Hf2FeCoAl8 (I4/mmm)

This crystal was derived from MnFeAl4 (P4/mmm) by replacing 50% of the Fe by Co in an ordered pattern, then replacing Mn by Hf.

We optimised the atoms and lattice with plane-wave PBEsol in our DFT code, keeping the symmetry. For comparison we relaxed it with the hybrid HSE06 (our DFT code) and the machine-learned potential PET-OMat-S.

Computing times, on virtual CPUs of a shared AMD EPYC server
Method | k-points | One run
PBEsol (our DFT code) | 7×7×7 | 58 s on 1 CPU
r2SCAN (our DFT code) | 7×7×7 | 74 s on 1 CPU
MS0 (VASP) | 7×7×7 | not given
HSE06 (our DFT code) | 7×7×7 | 63 s on 16 CPUs
HISS (our DFT code) | 7×7×7 | 2.4 min on 16 CPUs
PET-OMat-S | n/a | under 1 s on 1 CPU
PBEsol+DMFT (w2dynamics) | 8×8×8 | not given
One run is the wall time to compute the 12-atom cell from scratch, at fixed geometry with those k-points, plus any analysis of its bands, orbitals and charges, which differs between methods. DMFT's k-points and times are for primitive cells, which can have fewer atoms, and one run covers its bands and all the iterations of its loop.

PBEsol: This metal's shear constants change too much with the k-mesh or smearing to give. HSE06 tends to make a metal's bands too wide and its moments too large, so a GGA is often nearer to measurement. The density of states is a broadened average over interpolated bands, and can be 20% or more from the value at the Fermi level itself. Bulk Hf2FeCoAl8 was computed with parallel spins. At its relaxed geometry under PBEsol, one antiparallel start ends within 15 meV per magnetic atom, so the true order is left open.

The crystal is tetragonal (I4/mmm). Its primitive cell in extended XYZ format, in Å:
12
Lattice="-3.0406 3.0406 0 -3.0406 -3.0406 0 3.0406 0 9.7187" pbc="T T T"
Al 0 0 3.586
Al -3.041 0 3.586
Al 0 0 6.132
Al -3.041 0 6.132
Al -1.52 -1.52 1.924
Al -1.52 1.52 1.951
Al -1.52 -1.52 7.795
Al -1.52 1.52 7.768
Hf 0 0 0
Hf -3.041 0 0
Co -1.52 -1.52 4.859
Fe -1.52 1.52 4.859

At 0 K, PBEsol finds no imaginary vibration at the zone centre.

Formation energy (eV/atom): PBEsol gives −0.321, HSE06 gives −0.257, PET-OMat-S gives −0.312
Spin moment per atom (μB): PBEsol gives 0.08, HSE06 gives 0.11
Volume per atom (Å³): PBEsol gives 14.98, HSE06 gives 15.36, PET-OMat-S gives 15.39
Bulk modulus (GPa): PBEsol gives 123, PET-OMat-S gives 115
Density of states within 0.4 eV of E_F (states/eV per atom): PBEsol gives 0.40, HSE06 gives 0.29

It has no band gap in PBEsol. It has none in HSE06 or HISS either. Dynamical mean-field theory (PBEsol+DMFT in w2dynamics; U = 7.3 eV and J = 0.88 eV on Co d; U = 6.6 eV and J = 0.82 eV on Fe d) describes the paramagnet at 600 K. Such results depend on U and J. The paramagnet is a metal whose quasiparticles are damped, so its mass enhancement is rough. It has a mass enhancement of 1.6 and no large unscreened d moment.